Relaxed structures: Ba3Mn2O8

A uniaxial stress strained Ba3Mn2O8 along [0001]. Positive strain is tensile. The atoms and the rest of the lattice relaxed, so that the only stress is the imposed one.

Ba3Mn2O8 (R-3m), +0.5% uniaxial strain along [0001], spin-polarized, relaxed in PBEsol (VASP):
{"group": "R-3m", "cell": {"a": 5.649, "c": 21.352}, "sites": [["Ba", "3a", 0, 0, 0], ["Ba", "6c", 0, 0, 0.2069], ["Mn", "6c", 0, 0, 0.4069], ["O", "6c", 0, 0, 0.3284], ["O", "18h", 0.008, 0.504, 0.2321]]}

Ba3Mn2O8 (R-3m), +1% uniaxial strain along [0001], spin-polarized, relaxed in PBEsol (VASP):
{"group": "R-3m", "cell": {"a": 5.64, "c": 21.459}, "sites": [["Ba", "3a", 0, 0, 0], ["Ba", "6c", 0, 0, 0.2071], ["Mn", "6c", 0, 0, 0.4067], ["O", "6c", 0, 0, 0.3285], ["O", "18h", 0.0078, 0.5039, 0.2322]]}

Ba3Mn2O8 (R-3m), +1.5% uniaxial strain along [0001], spin-polarized, relaxed in PBEsol (VASP):
{"group": "R-3m", "cell": {"a": 5.631, "c": 21.565}, "sites": [["Ba", "3a", 0, 0, 0], ["Ba", "6c", 0, 0, 0.2073], ["Mn", "6c", 0, 0, 0.4065], ["O", "6c", 0, 0, 0.3287], ["O", "18h", 0.0075, 0.5038, 0.2323]]}

Ba3Mn2O8 (R-3m), +1.5% uniaxial strain along [0001], other dimensions held, spin-polarized, relaxed in PBEsol (VASP):
{"group": "R-3m", "cell": {"a": 5.659, "c": 21.565}, "sites": [["Ba", "3a", 0, 0, 0], ["Ba", "6c", 0, 0, 0.2074], ["Mn", "6c", 0, 0, 0.4067], ["O", "6c", 0, 0, 0.3288], ["O", "18h", 0.0085, 0.5042, 0.2324]]}
